Relaxed structures: TbCuAs2

Biaxial strain was applied to TbCuAs2 in the (001) plane. Positive strain is tensile. The atoms and the rest of the lattice relaxed, so that the only stress is the imposed one.

TbCuAs2 (P4/nmm), spin-polarized, relaxed in r2SCAN:
{"group": "P4/nmm", "origin": 2, "cell": {"a": 3.91, "c": 9.767}, "sites": [["As", "2a", 0.25, 0.75, 0], ["As", "2c", 0.25, 0.25, 0.3424], ["Cu", "2b", 0.25, 0.75, 0.5], ["Tb", "2c", 0.25, 0.25, 0.7635]]}

TbCuAs2 (P4/nmm), -0.75% biaxial strain in the (001) plane, spin-polarized, relaxed in PBEsol:
{"group": "P4/nmm", "origin": 2, "cell": {"a": 3.852, "c": 9.585}, "sites": [["As", "2a", 0.25, 0.75, 0], ["As", "2c", 0.25, 0.25, 0.3387], ["Cu", "2b", 0.25, 0.75, 0.5], ["Tb", "2c", 0.25, 0.25, 0.7627]]}

TbCuAs2 (P4/nmm), -0.75% biaxial strain in the (001) plane, spin-polarized, relaxed in r2SCAN:
{"group": "P4/nmm", "origin": 2, "cell": {"a": 3.88, "c": 9.831}, "sites": [["As", "2a", 0.25, 0.75, 0], ["As", "2c", 0.25, 0.25, 0.3421], ["Cu", "2b", 0.25, 0.75, 0.5], ["Tb", "2c", 0.25, 0.25, 0.7642]]}

TbCuAs2 (P4/nmm), +0.75% biaxial strain in the (001) plane, spin-polarized, relaxed in PBEsol:
{"group": "P4/nmm", "origin": 2, "cell": {"a": 3.911, "c": 9.449}, "sites": [["As", "2a", 0.25, 0.75, 0], ["As", "2c", 0.25, 0.25, 0.339], ["Cu", "2b", 0.25, 0.75, 0.5], ["Tb", "2c", 0.25, 0.25, 0.7611]]}

TbCuAs2 (P4/nmm), +0.75% biaxial strain in the (001) plane, spin-polarized, relaxed in r2SCAN:
{"group": "P4/nmm", "origin": 2, "cell": {"a": 3.939, "c": 9.702}, "sites": [["As", "2a", 0.25, 0.75, 0], ["As", "2c", 0.25, 0.25, 0.3427], ["Cu", "2b", 0.25, 0.75, 0.5], ["Tb", "2c", 0.25, 0.25, 0.7628]]}

TbCuAs2 (P4/nmm), +1.5% biaxial strain in the (001) plane, spin-polarized, relaxed in PBEsol:
{"group": "P4/nmm", "origin": 2, "cell": {"a": 3.94, "c": 9.376}, "sites": [["As", "2a", 0.25, 0.75, 0], ["As", "2c", 0.25, 0.25, 0.3392], ["Cu", "2b", 0.25, 0.75, 0.5], ["Tb", "2c", 0.25, 0.25, 0.7604]]}

TbCuAs2 (P4/nmm), +1.5% biaxial strain in the (001) plane, spin-polarized, relaxed in r2SCAN:
{"group": "P4/nmm", "origin": 2, "cell": {"a": 3.968, "c": 9.637}, "sites": [["As", "2a", 0.25, 0.75, 0], ["As", "2c", 0.25, 0.25, 0.3431], ["Cu", "2b", 0.25, 0.75, 0.5], ["Tb", "2c", 0.25, 0.25, 0.7621]]}

TbCuAs2 (P4/nmm), +1.5% biaxial strain in the (001) plane, other dimensions held, spin-polarized, relaxed in PBEsol:
{"group": "P4/nmm", "origin": 2, "cell": {"a": 3.94, "c": 9.515}, "sites": [["As", "2a", 0.25, 0.75, 0], ["As", "2c", 0.25, 0.25, 0.3403], ["Cu", "2b", 0.25, 0.75, 0.5], ["Tb", "2c", 0.25, 0.25, 0.761]]}

TbCuAs2 (P4/nmm), +1.5% biaxial strain in the (001) plane, other dimensions held, spin-polarized, relaxed in r2SCAN:
{"group": "P4/nmm", "origin": 2, "cell": {"a": 3.968, "c": 9.766}, "sites": [["As", "2a", 0.25, 0.75, 0], ["As", "2c", 0.25, 0.25, 0.344], ["Cu", "2b", 0.25, 0.75, 0.5], ["Tb", "2c", 0.25, 0.25, 0.7627]]}
